SnWS4 (P2/m)

This crystal was built from SnMoSe4 (P2/m; itself made from SnSe2 by substitution) by replacing Mo by W, then replacing Se by S.

VASP relaxed the cell in rev-vdW-DF2, with PBE PAW potentials (S, Sn_d, W_sv), a 450 eV cutoff, Gaussian smearing of 0.1 eV.

Computing times, on virtual CPUs of a shared server
Method | k-points | One run
rev-vdW-DF2 (VASP) | 6×10×5 | 2.9 min on 1 CPU
r2SCAN+rVV10 (VASP) | 6×10×5 | 3.9 min on 2 CPUs
One run is the wall time to compute the 6-atom cell from scratch, at fixed geometry with those k-points, plus any analysis of its bands, orbitals and charges, which differs between methods.

A machine-learned potential finds that this structure, once disturbed, distorts and gains at least 32 meV per atom. The density of states is a broadened average over interpolated bands, and can be 20% or more from the value at the Fermi level itself. The orbitals' densities at the program's own Fermi level add up to more than the rev-vdW-DF2 density of states. Two such values in three are over 10% too low, and some by half. The formation energy's elemental references include the S8 molecule.

The crystal is monoclinic (P2/m). Its primitive cell in fractional coordinates:
a, b, c = 5.556, 3.457, 6.587 Å; α, β, γ = 90°, 92.72°, 90°
S 0.2514 0.5 0.8539
S 0.7406 0 0.7026
S 0.2594 0 0.2974
S 0.7486 0.5 0.1461
W 0 0 0
Sn 0 0.5 0.5

At 0 K, local-orbital rev-vdW-DF2 in the program CP2K finds it unstable, with imaginary vibration at the zone centre (down to 47i cm⁻¹).

Formation energy (eV/atom): rev-vdW-DF2 gives −0.538
Volume per atom (Å³): rev-vdW-DF2 gives 21.06
Density of states at E_F (states/eV per atom): rev-vdW-DF2 gives 0.26

It has no band gap in rev-vdW-DF2, and the states at the Fermi level are mainly W d and S p.